Crystal record: TaNb3N4 (Imm2)

The starting structure is that of NbN (P6_3/mmc), with 1/4 of the Nb replaced by Ta in one ordered arrangement.

Method
Structure relaxed by PBEsol in the program Quantum ESPRESSO. Relaxed separately: the machine-learned potential PET-MAD-S 1.6.

Computing times, on virtual CPUs of a shared server
Method | k-points | One run
PBEsol (Quantum ESPRESSO) | 13×13×13 | 2.3 min on 16 CPUs
PET-MAD-S 1.6 | n/a | under 1 s on 1 CPU
One run is the wall time to compute the 8-atom cell from scratch, at fixed geometry with those k-points, plus any analysis of its bands, orbitals and charges, which differs between methods.

The density of states is a broadened average over interpolated bands, and can be 20% or more from the value at the Fermi level itself.

Structure
{"space_group": "Imm2 (No. 44)", "abc_angstrom": [2.954, 11.033, 5.118], "angles": [90, 90, 90], "sites": [["N", "4d", 0, 0.1242, 0.0028], ["N", "4d", 0, 0.3749, 0.9972], ["Nb", "4d", 0, 0.2508, 0.3332], ["Nb", "2a", 0, 0, 0.6656], ["Ta", "2b", 0.5, 0, 0.168]]}

Properties
Property | PBEsol | PET-MAD-S 1.6
Formation energy (eV/atom) | −1.342 | −1.321
Volume per atom (Å³) | 10.42 | 10.67
Bulk modulus (GPa) | n/a | 239
Density of states at E_F (states/eV per atom) | 0.20 | n/a

It has no band gap in PBEsol, and the states at the Fermi level are mainly Nb d.

Stability
At 0 K, PET-MAD-S 1.6 finds no imaginary vibration in a supercell of 32 atoms.